Relaxed structures: Ta3Ge2Si4

A uniaxial stress strained Ta3Ge2Si4 along [100]. Positive strain is tensile. Indices refer to the conventional cell of the ordered crystal (C2). On the hexagonal axes of the simpler crystal in which Si and Ge aren't told apart, [100] is of the type <11-20>. The atoms and the rest of the lattice relaxed, so that the only stress is the imposed one.

Ta3Ge2Si4 (C2), -2% uniaxial strain along [100], relaxed in PBE (VASP):
{"group": "C2", "cell": {"a": 4.777, "b": 8.479, "c": 6.683, "beta": 90.08}, "sites": [["Ge", "4c", 0.2434, 0.9189, 0.8352], ["Si", "2b", 0, 0.1585, 0.5], ["Si", "2b", 0, 0.8402, 0.5], ["Si", "4c", 0.239, 0.0831, 0.171], ["Ta", "2b", 0, 0.5019, 0.5], ["Ta", "4c", 0.2489, 0.7476, 0.1692]]}

Ta3Ge2Si4 (C2), -1% uniaxial strain along [100], relaxed in PBE (VASP):
{"group": "C2", "cell": {"a": 4.826, "b": 8.46, "c": 6.674, "beta": 90.09}, "sites": [["Ge", "4c", 0.2431, 0.9187, 0.8349], ["Si", "2b", 0, 0.1585, 0.5], ["Si", "2b", 0, 0.8404, 0.5], ["Si", "4c", 0.2386, 0.0831, 0.171], ["Ta", "2b", 0, 0.502, 0.5], ["Ta", "4c", 0.249, 0.7478, 0.1697]]}

Ta3Ge2Si4 (C2), +1% uniaxial strain along [100], relaxed in PBE (VASP):
{"group": "C2", "cell": {"a": 4.923, "b": 8.425, "c": 6.655, "beta": 90.1}, "sites": [["Ge", "4c", 0.2425, 0.9183, 0.8345], ["Si", "2b", 0, 0.1587, 0.5], ["Si", "2b", 0, 0.8402, 0.5], ["Si", "4c", 0.2379, 0.0832, 0.1712], ["Ta", "2b", 0, 0.502, 0.5], ["Ta", "4c", 0.2491, 0.7481, 0.1708]]}

Ta3Ge2Si4 (C2), +2% uniaxial strain along [100], relaxed in PBE (VASP):
{"group": "C2", "cell": {"a": 4.972, "b": 8.409, "c": 6.646, "beta": 90.1}, "sites": [["Ge", "4c", 0.2422, 0.9181, 0.8342], ["Si", "2b", 0, 0.159, 0.5], ["Si", "2b", 0, 0.84, 0.5], ["Si", "4c", 0.2374, 0.0831, 0.1713], ["Ta", "2b", 0, 0.502, 0.5], ["Ta", "4c", 0.2492, 0.7482, 0.1713]]}

Ta3Ge2Si4 (C2), +2% uniaxial strain along [100], relaxed in r2SCAN (VASP):
{"group": "C2", "cell": {"a": 4.946, "b": 8.369, "c": 6.603, "beta": 90.09}, "sites": [["Ge", "4c", 0.2413, 0.9185, 0.8342], ["Si", "2b", 0, 0.1582, 0.5], ["Si", "2b", 0, 0.8408, 0.5], ["Si", "4c", 0.2362, 0.0827, 0.1713], ["Ta", "2b", 0, 0.502, 0.5], ["Ta", "4c", 0.2493, 0.7483, 0.171]]}

Ta3Ge2Si4 (C2), +2% uniaxial strain along [100], other dimensions held, relaxed in PBE (VASP):
{"group": "C2", "cell": {"a": 4.972, "b": 8.441, "c": 6.665, "beta": 90.1}, "sites": [["Ge", "4c", 0.2424, 0.9181, 0.8343], ["Si", "2b", 0, 0.1589, 0.5], ["Si", "2b", 0, 0.8401, 0.5], ["Si", "4c", 0.2377, 0.0832, 0.1713], ["Ta", "2b", 0, 0.5021, 0.5], ["Ta", "4c", 0.2491, 0.7482, 0.1713]]}
